Relaxed structures: WMoTe4

In WMoTe4 at 3 GPa, every Mo atom was replaced by Zr, Re or Pt. Each began in the structure of WMoTe4, and the atoms and the lattice relaxed at 3 GPa within its symmetry.

WMoTe4 (Cm), at 3 GPa, relaxed in r2SCAN+D3(BJ) (VASP):
{"group": "Cm", "cell": {"a": 13.743, "b": 3.5, "c": 6.063, "beta": 98.47}, "sites": [["Mo", "2a", 0.0004, 0.5, 0.4993], ["Te", "2a", 0.1324, 0.5, 0.877], ["Te", "2a", 0.1326, 0, 0.3781], ["Te", "2a", 0.3678, 0.5, 0.2895], ["Te", "2a", 0.3683, 0, 0.789], ["W", "2a", 0.0005, 0, 0.0011]]}

WZrTe4 (Cm), at 3 GPa, relaxed in r2SCAN+D3(BJ) (VASP):
{"group": "Cm", "cell": {"a": 13.529, "b": 3.643, "c": 6.377, "beta": 100.06}, "sites": [["Te", "2a", 0.1301, 0.5, 0.8914], ["Te", "2a", 0.1439, 0, 0.3797], ["Te", "2a", 0.3564, 0.5, 0.2687], ["Te", "2a", 0.3701, 0, 0.7972], ["W", "2a", 0.0013, 0, 0.0173], ["Zr", "2a", 0.0003, 0.5, 0.4796]]}

WZrTe4 (Cm), at 3 GPa, relaxed in PBE+D3(BJ) (VASP):
{"group": "Cm", "cell": {"a": 13.33, "b": 3.578, "c": 6.288, "beta": 100.01}, "sites": [["Te", "2a", 0.1345, 0.5, 0.8907], ["Te", "2a", 0.1479, 0, 0.3823], ["Te", "2a", 0.3521, 0.5, 0.2684], ["Te", "2a", 0.3659, 0, 0.7939], ["W", "2a", 0.0014, 0, 0.0164], ["Zr", "2a", 0.0003, 0.5, 0.4824]]}

WReTe4 (Cm), at 3 GPa, relaxed in r2SCAN+D3(BJ) (VASP):
{"group": "Cm", "cell": {"a": 14.095, "b": 3.366, "c": 6.225, "beta": 100.39}, "sites": [["Re", "2a", 0.4988, 0, 0.4421], ["Te", "2a", 0.1139, 0, 0.7188], ["Te", "2a", 0.1433, 0.5, 0.2268], ["Te", "2a", 0.357, 0, 0.1024], ["Te", "2a", 0.3847, 0.5, 0.6281], ["W", "2a", 0.0004, 0, 0.0478]]}

WReTe4 (Cm), at 3 GPa, relaxed in PBE+D3(BJ) (VASP):
{"group": "Cm", "cell": {"a": 13.776, "b": 3.375, "c": 6.091, "beta": 99.81}, "sites": [["Re", "2a", 0.4983, 0, 0.4502], ["Te", "2a", 0.1207, 0, 0.717], ["Te", "2a", 0.1469, 0.5, 0.2252], ["Te", "2a", 0.3536, 0, 0.1032], ["Te", "2a", 0.378, 0.5, 0.6271], ["W", "2a", 0.0005, 0, 0.0433]]}

WPtTe4 (Cm), at 3 GPa, relaxed in r2SCAN+D3(BJ) (VASP):
{"group": "Cm", "cell": {"a": 12.652, "b": 3.713, "c": 6.296, "beta": 90.14}, "sites": [["Pt", "2a", 0.4693, 0, 0.3946], ["Te", "2a", 0.1135, 0, 0.4208], ["Te", "2a", 0.161, 0.5, 0.9112], ["Te", "2a", 0.335, 0.5, 0.2675], ["Te", "2a", 0.4043, 0, 0.799], ["W", "2a", 0.019, 0, 0.041]]}

WPtTe4 (Cm), at 3 GPa, relaxed in PBE+D3(BJ) (VASP):
{"group": "Cm", "cell": {"a": 12.494, "b": 3.68, "c": 6.244, "beta": 90.63}, "sites": [["Pt", "2a", 0.47, 0, 0.3946], ["Te", "2a", 0.1189, 0, 0.4262], ["Te", "2a", 0.1624, 0.5, 0.9062], ["Te", "2a", 0.3306, 0.5, 0.2658], ["Te", "2a", 0.4014, 0, 0.7983], ["W", "2a", 0.0186, 0, 0.0429]]}
